Relaxed structures: Hg2MgZn3S6

Shear strain was applied to Hg2MgZn3S6 between [001] and [010]. The strain is the decrease of the right angle between them, in hundredths of a radian. Indices refer to the conventional cell of the ordered crystal (Cm). On the hexagonal axes of the simpler crystal in which Mg and Zn aren't told apart, [001] is of the type <10-10> and [010] is of the type <11-20>. Only the atoms relaxed in the strained cells.

Hg2MgZn3S6 (Cm), relaxed in r2SCAN+D3(BJ):
{"group": "Cm", "cell": {"a": 19.664, "b": 3.926, "c": 6.811, "beta": 96.66}, "sites": [["Hg", "2a", 0.4927, 0.5, 0.0008], ["Hg", "2a", 0.497, 0, 0.497], ["Mg", "2a", 0.172, 0.5, 0.8905], ["S", "2a", 0.0485, 0.5, 0.852], ["S", "2a", 0.0536, 0, 0.349], ["S", "2a", 0.2104, 0.5, 0.2459], ["S", "2a", 0.2115, 0, 0.7269], ["S", "2a", 0.3646, 0.5, 0.9564], ["S", "2a", 0.3679, 0, 0.4548], ["Zn", "2a", 0.1721, 0, 0.3902], ["Zn", "2a", 0.3294, 0.5, 0.2801], ["Zn", "2a", 0.3303, 0, 0.7731]]}

Hg2MgZn3S6 (Cm), +2.25% shear strain between [001] and [010], relaxed in HSE06:
12
Lattice="0.0447 3.9734 0 6.8917 0.0776 -0.0012 -1.1323 1.9737 -9.7889" pbc="T T T"
Hg 2.325 3.971 -9.752
Hg -1.074 5.923 -9.681
S 5.771 2.032 -7.156
S 2.332 3.983 -7.211
Zn 1.191 2 -6.457
Zn 4.614 4.02 -6.472
S 1.224 2.035 -4.106
S 4.574 4.05 -4.127
Mg 5.761 2.057 -3.367
Zn 2.339 4.015 -3.361
S 2.328 4.004 -1.012
S 5.778 2.057 -0.933

Hg2MgZn3S6 (Cm), +2.25% shear strain between [001] and [010], relaxed in PBEsol:
12
Lattice="0.0442 3.9284 0 6.8193 0.0767 -0.0001 -1.122 1.9513 -9.7198" pbc="T T T"
Hg 2.296 3.925 -9.675
Hg -1.098 1.925 -9.587
S 2.304 3.938 -7.157
S 5.712 2.007 -7.088
Zn 1.181 1.979 -6.411
Zn 4.56 3.974 -6.43
S 1.226 2.015 -4.087
S 4.505 4.004 -4.113
Mg 5.701 2.032 -3.345
Zn 2.309 3.972 -3.341
S 2.301 3.958 -1.026
S 5.721 2.033 -0.92

Hg2MgZn3S6 (Cm), +2.25% shear strain between [001] and [010], relaxed in r2SCAN:
12
Lattice="0.0444 3.9498 0 6.8519 0.0771 -0.0011 -1.1259 1.962 -9.8043" pbc="T T T"
Hg 2.308 3.938 -9.752
Hg -1.104 1.936 -9.668
S 5.739 2.021 -7.151
S 2.317 3.962 -7.214
Zn 1.186 1.991 -6.459
Zn 4.584 3.999 -6.477
S 1.223 2.025 -4.125
S 4.539 4.028 -4.147
Mg 5.728 2.045 -3.373
Zn 2.324 3.994 -3.375
S 2.313 3.975 -1.047
S 5.747 2.045 -0.948

Hg2MgZn3S6 (Cm), +4.5% shear strain between [001] and [010], relaxed in HSE06:
12
Lattice="0.0893 3.9734 0 6.8917 0.1552 -0.0012 -1.11 1.9606 -9.7889" pbc="T T T"
Hg 2.37 3.968 -9.752
Hg -1.007 5.886 -9.682
S 5.796 2.076 -7.157
S 2.378 3.993 -7.211
Zn 1.215 2.014 -6.456
Zn 4.66 4.067 -6.472
S 1.245 2.083 -4.107
S 4.617 4.127 -4.127
Mg 5.783 2.126 -3.367
Zn 2.383 4.058 -3.361
S 2.373 4.034 -1.012
S 5.799 2.128 -0.933

Hg2MgZn3S6 (Cm), +4.5% shear strain between [001] and [010], relaxed in PBEsol:
12
Lattice="0.0884 3.9284 0 6.8193 0.1534 -0.0001 -1.0999 1.9384 -9.7198" pbc="T T T"
Hg 2.34 3.92 -9.676
Hg -0.988 5.817 -9.587
S 2.351 3.948 -7.157
S 5.737 2.05 -7.087
Zn 1.205 1.993 -6.41
Zn 4.605 4.02 -6.429
S 1.246 2.066 -4.087
S 4.548 4.08 -4.113
Mg 5.723 2.099 -3.345
Zn 2.352 4.016 -3.341
S 2.344 3.988 -1.026
S 5.742 2.103 -0.92

Hg2MgZn3S6 (Cm), +4.5% shear strain between [001] and [010], relaxed in r2SCAN:
12
Lattice="0.0888 3.9498 0 6.8519 0.1543 -0.0011 -1.1037 1.949 -9.8043" pbc="T T T"
Hg 2.353 3.927 -9.754
Hg -0.994 5.847 -9.667
S 5.763 2.068 -7.151
S 2.363 3.973 -7.215
Zn 1.21 2.007 -6.459
Zn 4.629 4.047 -6.476
S 1.243 2.076 -4.125
S 4.582 4.106 -4.147
Mg 5.749 2.116 -3.373
Zn 2.367 4.037 -3.375
S 2.356 4 -1.047
S 5.769 2.115 -0.947

Hg2MgZn3S6 (Cm), +6.75% shear strain between [001] and [010], relaxed in HSE06:
12
Lattice="0.134 3.9734 0 6.8917 0.2328 -0.0012 -1.0876 1.9476 -9.7889" pbc="T T T"
Hg 2.414 3.968 -9.752
Hg -0.94 5.849 -9.683
S 5.821 2.121 -7.157
S 2.426 4.002 -7.211
Zn 1.239 2.027 -6.455
Zn 4.706 4.114 -6.471
S 1.264 2.13 -4.107
S 4.66 4.204 -4.128
Mg 5.804 2.196 -3.367
Zn 2.427 4.099 -3.361
S 2.417 4.065 -1.012
S 5.819 2.198 -0.933

Hg2MgZn3S6 (Cm), +6.75% shear strain between [001] and [010], relaxed in PBEsol:
12
Lattice="0.1326 3.9284 0 6.8193 0.2302 -0.0001 -1.0778 1.9256 -9.7198" pbc="T T T"
Hg 2.384 3.916 -9.677
Hg -0.923 5.782 -9.587
S 2.398 3.957 -7.158
S 5.763 2.093 -7.087
Zn 1.231 2.007 -6.409
Zn 4.652 4.065 -6.428
S 1.265 2.117 -4.088
S 4.59 4.156 -4.113
Mg 5.743 2.166 -3.345
Zn 2.395 4.059 -3.341
S 2.387 4.017 -1.026
S 5.762 2.175 -0.919

Hg2MgZn3S6 (Cm), +6.75% shear strain between [001] and [010], relaxed in r2SCAN:
12
Lattice="0.1332 3.9498 0 6.8519 0.2314 -0.0011 -1.0815 1.9361 -9.8043" pbc="T T T"
Hg 2.397 3.914 -9.755
Hg -0.927 5.811 -9.668
S 5.789 2.114 -7.15
S 2.411 3.985 -7.215
Zn 1.235 2.023 -6.458
Zn 4.676 4.096 -6.476
S 1.262 2.126 -4.125
S 4.624 4.184 -4.148
Mg 5.77 2.186 -3.372
Zn 2.41 4.081 -3.375
S 2.4 4.025 -1.048
S 5.788 2.186 -0.946

Hg2MgZn3S6 (Cm), +6.75% shear strain between [001] and [010], relaxed in r2SCAN+D3(BJ):
12
Lattice="0.1324 3.9259 0 6.8115 0.23 -0.0006 -1.0758 1.9243 -9.7649" pbc="T T T"
Hg 2.383 3.884 -9.71
Hg -0.92 5.771 -9.623
S 2.397 3.961 -7.185
S 5.755 2.101 -7.119
Zn 1.228 2.014 -6.432
Zn 4.648 4.074 -6.449
S 1.253 2.117 -4.11
S 4.596 4.162 -4.132
Mg 5.735 2.173 -3.359
Zn 2.393 4.058 -3.362
S 2.385 3.997 -1.048
S 5.755 2.17 -0.946
